Relaxed structures: Ag3In

In Ag3In, one Ag atom in 24 was replaced by Cu or Cd. All runs used one cell of 32 atoms, in which the atoms and the lattice relaxed.

Cu substituting for Ag in Ag3In (Pm-3m), 1 in 24, relaxed in r2SCAN:
{"group": "P4/mmm", "cell": {"a": 8.285, "c": 8.46}, "sites": [["Ag", "1b", 0, 0, 0.5], ["Ag", "1c", 0.5, 0.5, 0], ["Ag", "1d", 0.5, 0.5, 0.5], ["Ag", "2e", 0, 0.5, 0.5], ["Ag", "2f", 0, 0.5, 0], ["Ag", "8s", 0, 0.2468, 0.2476], ["Ag", "8t", 0.2496, 0.5, 0.2484], ["Cu", "1a", 0, 0, 0], ["In", "4j", 0.2444, 0.2444, 0], ["In", "4k", 0.2499, 0.2499, 0.5]]}

Cu substituting for Ag in Ag3In (Pm-3m), 1 in 24, relaxed in PBEsol:
{"group": "P4/mmm", "cell": {"a": 8.213, "c": 8.331}, "sites": [["Ag", "1b", 0, 0, 0.5], ["Ag", "1c", 0.5, 0.5, 0], ["Ag", "1d", 0.5, 0.5, 0.5], ["Ag", "2e", 0, 0.5, 0.5], ["Ag", "2f", 0, 0.5, 0], ["Ag", "8s", 0, 0.2468, 0.2473], ["Ag", "8t", 0.2495, 0.5, 0.2489], ["Cu", "1a", 0, 0, 0], ["In", "4j", 0.2457, 0.2457, 0], ["In", "4k", 0.2497, 0.2497, 0.5]]}

Cd substituting for Ag in Ag3In (Pm-3m), 1 in 24, relaxed in r2SCAN:
{"group": "P4/mmm", "cell": {"a": 8.605, "c": 7.975}, "sites": [["Ag", "1b", 0, 0, 0.5], ["Ag", "1c", 0.5, 0.5, 0], ["Ag", "1d", 0.5, 0.5, 0.5], ["Ag", "2e", 0, 0.5, 0.5], ["Ag", "2f", 0, 0.5, 0], ["Ag", "8s", 0, 0.2515, 0.2492], ["Ag", "8t", 0.2499, 0.5, 0.2521], ["Cd", "1a", 0, 0, 0], ["In", "4j", 0.2548, 0.2548, 0], ["In", "4k", 0.2491, 0.2491, 0.5]]}

Cd substituting for Ag in Ag3In (Pm-3m), 1 in 24, relaxed in PBEsol:
{"group": "P4/mmm", "cell": {"a": 8.411, "c": 8.067}, "sites": [["Ag", "1b", 0, 0, 0.5], ["Ag", "1c", 0.5, 0.5, 0], ["Ag", "1d", 0.5, 0.5, 0.5], ["Ag", "2e", 0, 0.5, 0.5], ["Ag", "2f", 0, 0.5, 0], ["Ag", "8s", 0, 0.2512, 0.2491], ["Ag", "8t", 0.2498, 0.5, 0.2521], ["Cd", "1a", 0, 0, 0], ["In", "4j", 0.255, 0.255, 0], ["In", "4k", 0.249, 0.249, 0.5]]}
